Relaxed structures: SiGe

In SiGe, one Si atom in 16 (next to 1 Ge and 3 Si) was replaced by B, P or Co. All runs used one cell of 32 atoms, in which the atoms and the lattice relaxed.

SiGe (P-1), relaxed in PBEsol (GPAW):
{"group": "P-1", "cell": {"a": 3.925, "b": 6.806, "c": 6.806, "alpha": 99.61, "beta": 106.72, "gamma": 90.03}, "sites": [["Ge", "2i", 0.1595, 0.7259, 0.3186], ["Ge", "2i", 0.4047, 0.4714, 0.8091], ["Si", "2i", 0.0917, 0.034, 0.1838], ["Si", "2i", 0.3467, 0.788, 0.6935]]}

SiGe (P-1), relaxed in r2SCAN (VASP):
{"group": "P-1", "cell": {"a": 3.923, "b": 6.802, "c": 6.803, "alpha": 99.61, "beta": 90.02, "gamma": 106.73}, "sites": [["Ge", "2i", 0.1594, 0.3184, 0.7257], ["Ge", "2i", 0.4047, 0.8092, 0.4714], ["Si", "2i", 0.0918, 0.1839, 0.0339], ["Si", "2i", 0.3466, 0.6934, 0.7877]]}

B substituting for Si (next to 1 Ge and 3 Si) in SiGe (P-1), 1 in 16, relaxed in PBEsol (GPAW):
32
Lattice="5.3018 -1.9431 6.6677 6.4629 5.8195 0.0108 -1.1496 7.7435 6.6366" pbc="T T T"
Si 1.657 1.716 1.266
Ge 4.008 1.917 1.803
Ge 4.142 5.811 1.77
Ge 4.66 3.864 3.127
Ge 4.67 7.73 3.167
Ge 7.085 3.883 3.449
Ge 7.101 7.713 3.469
Ge 1.196 3.86 4.799
Ge 7.704 5.788 4.845
Si 3.552 3.874 5.245
Si 3.611 -0.061 5.279
Si 3.505 7.748 5.263
Si 4.166 1.928 6.418
Si 4.155 5.818 6.436
Si 4.164 9.689 6.422
Si 10.891 3.878 6.494
Si 6.464 1.877 6.906
Si 6.458 5.805 6.896
B -0.013 7.742 6.878
Si 6.462 9.743 6.905
Si 6.977 11.851 7.915
Si 7.067 3.854 8.085
Si 7.045 7.767 8.096
Ge 2.862 5.835 8.459
Ge 9.405 7.735 8.494
Ge 3.521 3.892 9.779
Ge 3.553 7.761 9.789
Ge 5.931 3.926 10.209
Ge 5.954 7.712 10.236
Ge 6.564 9.725 11.48
Ge 6.395 5.809 11.723
Si 8.928 9.73 11.938

P substituting for Si (next to 1 Ge and 3 Si) in SiGe (P-1), 1 in 16, relaxed in PBEsol (GPAW):
32
Lattice="5.3124 -1.9433 6.7086 6.4976 5.9043 0.0181 -1.1462 7.8543 6.7051" pbc="T T T"
Si 1.724 1.956 1.412
Ge 4.092 1.964 1.839
Ge 4.13 5.9 1.864
Ge 4.683 3.924 3.174
Ge 4.691 7.863 3.189
Ge 7.099 3.965 3.549
Ge 7.11 7.846 3.568
Ge 1.225 3.918 4.854
Ge 7.732 5.893 4.902
Si 3.607 0.021 5.298
Si 3.582 3.941 5.298
Si 3.601 7.864 5.331
Si 4.169 1.983 6.48
Si 10.678 3.956 6.502
Si 4.185 5.893 6.482
Si 4.188 9.83 6.49
Si 6.475 1.988 6.932
P 0.011 7.861 6.937
Si 6.492 9.839 6.941
Si 6.489 5.91 6.958
Si 7.079 3.944 8.133
Si 7.073 7.874 8.145
Si 7.073 11.808 8.127
Ge 2.944 5.928 8.536
Ge 9.433 7.879 8.561
Ge 3.518 3.946 9.849
Ge 3.553 7.87 9.875
Ge 5.932 3.941 10.252
Ge 5.96 7.907 10.274
Ge 6.554 5.912 11.561
Ge 6.587 9.868 11.585
Si 8.953 9.852 12.012

Co substituting for Si (next to 1 Ge and 3 Si) in SiGe (P-1), 1 in 16, spin-polarized, relaxed in PBEsol (GPAW):
32
Lattice="5.2775 -1.9503 6.6378 6.4634 5.9101 0.0072 -1.1762 7.8894 6.6668" pbc="T T T"
Si 1.665 1.984 1.309
Ge 4.032 1.983 1.811
Ge 4.141 5.917 1.803
Ge 4.663 3.949 3.136
Ge 4.656 7.869 3.167
Ge 7.086 3.963 3.441
Ge 7.087 7.873 3.49
Ge 1.178 3.945 4.818
Ge 7.699 5.905 4.813
Si 3.537 3.953 5.245
Si 3.61 -0.026 5.267
Si 3.498 7.879 5.275
Si 4.135 1.983 6.409
Si 4.124 5.919 6.43
Si 4.114 9.845 6.432
Si 10.827 3.938 6.458
Si 6.437 2.053 6.87
Si 6.436 5.929 6.862
Si 6.416 9.804 6.89
Co 0.033 7.924 7.026
Si 6.937 11.867 7.909
Si 7.04 4.001 8.064
Si 7.012 7.859 8.092
Ge 2.843 5.947 8.46
Ge 9.372 7.887 8.483
Ge 3.47 3.966 9.774
Ge 3.478 7.906 9.784
Ge 5.885 3.995 10.175
Ge 5.886 7.868 10.225
Ge 6.508 9.893 11.475
Ge 6.355 5.908 11.67
Si 8.878 9.903 11.927

Co substituting for Si (next to 1 Ge and 3 Si) in SiGe (P-1), 1 in 16, spin-polarized, relaxed in r2SCAN (VASP) (doubtful):
32
Lattice="5.2773 -1.9636 6.6485 6.4806 5.9088 -0.0189 -1.1813 7.8604 6.6573" pbc="T T T"
Si 1.68 1.932 1.303
Ge 4.049 1.964 1.804
Ge 4.121 5.904 1.816
Ge 4.666 3.93 3.128
Ge 4.683 7.865 3.134
Ge 7.088 3.937 3.463
Ge 7.106 7.858 3.46
Ge 1.185 3.929 4.812
Ge 7.697 5.894 4.798
Si 3.542 3.935 5.238
Si 3.538 7.867 5.246
Si 3.594 -0.024 5.264
Si 4.135 1.971 6.418
Si 4.128 5.901 6.42
Si 4.136 9.826 6.418
Si 10.749 3.933 6.457
Si 6.44 1.999 6.877
Si 6.443 5.903 6.857
Co 0.003 7.86 6.924
Si 6.44 9.809 6.866
Si 6.956 11.837 7.953
Si 7.029 3.961 8.061
Si 7.027 7.853 8.057
Ge 2.855 5.917 8.461
Ge 9.385 7.87 8.466
Ge 3.472 3.942 9.782
Ge 3.486 7.869 9.781
Ge 5.886 3.964 10.182
Ge 5.901 7.861 10.18
Ge 6.505 9.851 11.475
Ge 6.423 5.916 11.582
Si 8.879 9.855 11.904
